Relaxed structures: In3GaSbP3

In In3GaSbP3, one Ga atom in 4 was replaced by Cd or Sn. All runs used one cell of 32 atoms, in which the atoms and the lattice relaxed.

In3GaSbP3 (R3m), relaxed in r2SCAN:
{"group": "R3m", "cell": {"a": 8.405, "c": 10.37}, "sites": [["Ga", "3a", 0, 0, 0.0129], ["In", "9b", 0.0147, 0.5073, 0.9948], ["P", "9b", 0.0143, 0.5072, 0.747], ["Sb", "3a", 0, 0, 0.7617]]}

Cd substituting for Ga in In3GaSbP3 (R3m), 1 in 4, relaxed in r2SCAN:
{"group": "R3m", "cell": {"a": 16.883, "c": 10.393}, "sites": [["Cd", "3a", 0, 0, 0.9774], ["Ga", "9b", 0.1667, 0.3335, 0.3208], ["In", "9b", 0.0811, 0.1622, 0.6714], ["In", "9b", 0.173, 0.0865, 0.341], ["In", "18c", 0.0092, 0.2571, 0.0051], ["P", "9b", 0.0856, 0.1712, 0.9164], ["P", "9b", 0.1737, 0.0869, 0.5887], ["P", "18c", 0.0087, 0.2532, 0.2532], ["Sb", "3a", 0, 0, 0.2428], ["Sb", "9b", 0.168, 0.336, 0.5716]]}

Cd substituting for Ga in In3GaSbP3 (R3m), 1 in 4, relaxed in LDA:
{"group": "R3m", "cell": {"a": 16.637, "c": 10.249}, "sites": [["Cd", "3a", 0, 0, 0.9768], ["Ga", "9b", 0.1668, 0.3336, 0.3205], ["In", "9b", 0.081, 0.1621, 0.6716], ["In", "9b", 0.1728, 0.0864, 0.341], ["In", "18c", 0.0092, 0.2569, 0.0053], ["P", "9b", 0.085, 0.17, 0.917], ["P", "9b", 0.1734, 0.0867, 0.5886], ["P", "18c", 0.0084, 0.253, 0.2533], ["Sb", "3a", 0, 0, 0.2408], ["Sb", "9b", 0.168, 0.336, 0.5715]]}

Sn substituting for Ga in In3GaSbP3 (R3m), 1 in 4, relaxed in r2SCAN:
{"group": "R3m", "cell": {"a": 16.999, "c": 10.347}, "sites": [["Ga", "9b", 0.1671, 0.3342, 0.3208], ["In", "9b", 0.0803, 0.1607, 0.6665], ["In", "9b", 0.177, 0.0885, 0.3382], ["In", "18c", 0.008, 0.2579, 0.0063], ["P", "9b", 0.0862, 0.1724, 0.9162], ["P", "9b", 0.1736, 0.0868, 0.5871], ["P", "18c", 0.0091, 0.2539, 0.2544], ["Sb", "3a", 0, 0, 0.2496], ["Sb", "9b", 0.1678, 0.3356, 0.5733], ["Sn", "3a", 0, 0, 0.9797]]}

Sn substituting for Ga in In3GaSbP3 (R3m), 1 in 4, relaxed in LDA:
{"group": "R3m", "cell": {"a": 16.761, "c": 10.202}, "sites": [["Ga", "9b", 0.1671, 0.3342, 0.3202], ["In", "9b", 0.0801, 0.1603, 0.6664], ["In", "9b", 0.1775, 0.0888, 0.3382], ["In", "18c", 0.0078, 0.2576, 0.0063], ["P", "9b", 0.086, 0.1721, 0.916], ["P", "9b", 0.1736, 0.0868, 0.5872], ["P", "18c", 0.0088, 0.2539, 0.2545], ["Sb", "3a", 0, 0, 0.2514], ["Sb", "9b", 0.1677, 0.3354, 0.573], ["Sn", "3a", 0, 0, 0.9811]]}
